Relaxed structures: ZrTaCN

Biaxial strain was applied to ZrTaCN in the (0001) plane. Positive strain is tensile. The atoms and the rest of the lattice relaxed, so that the only stress is the imposed one.

ZrTaCN (R3m), relaxed in r2SCAN+rVV10 (VASP):
{"group": "R3m", "cell": {"a": 3.196, "c": 15.777}, "sites": [["C", "3a", 0, 0, 0.9952], ["N", "3a", 0, 0, 0.5042], ["Ta", "3a", 0, 0, 0.2535], ["Zr", "3a", 0, 0, 0.7471]]}

ZrTaCN (R3m), +1.5% biaxial strain in the (0001) plane, relaxed in PBE (VASP):
{"group": "R3m", "cell": {"a": 3.257, "c": 15.647}, "sites": [["C", "3a", 0, 0, 0.0046], ["N", "3a", 0, 0, 0.496], ["Ta", "3a", 0, 0, 0.7468], ["Zr", "3a", 0, 0, 0.2527]]}

ZrTaCN (R3m), +3% biaxial strain in the (0001) plane, relaxed in PBE (VASP):
{"group": "R3m", "cell": {"a": 3.305, "c": 15.478}, "sites": [["C", "3a", 0, 0, 0.9954], ["N", "3a", 0, 0, 0.5039], ["Ta", "3a", 0, 0, 0.2531], ["Zr", "3a", 0, 0, 0.7476]]}

ZrTaCN (R3m), +4.5% biaxial strain in the (0001) plane, relaxed in PBE (VASP):
{"group": "R3m", "cell": {"a": 3.353, "c": 15.312}, "sites": [["C", "3a", 0, 0, 0.9953], ["N", "3a", 0, 0, 0.5039], ["Ta", "3a", 0, 0, 0.2529], ["Zr", "3a", 0, 0, 0.7479]]}

ZrTaCN (R3m), +4.5% biaxial strain in the (0001) plane, relaxed in r2SCAN+rVV10 (VASP):
{"group": "R3m", "cell": {"a": 3.34, "c": 15.277}, "sites": [["C", "3a", 0, 0, 0.9952], ["N", "3a", 0, 0, 0.5039], ["Ta", "3a", 0, 0, 0.2532], ["Zr", "3a", 0, 0, 0.7478]]}

ZrTaCN (R3m), +4.5% biaxial strain in the (0001) plane, other dimensions held, relaxed in PBE (VASP):
{"group": "R3m", "cell": {"a": 3.353, "c": 15.824}, "sites": [["C", "3a", 0, 0, 0.995], ["N", "3a", 0, 0, 0.5043], ["Ta", "3a", 0, 0, 0.2539], ["Zr", "3a", 0, 0, 0.7468]]}
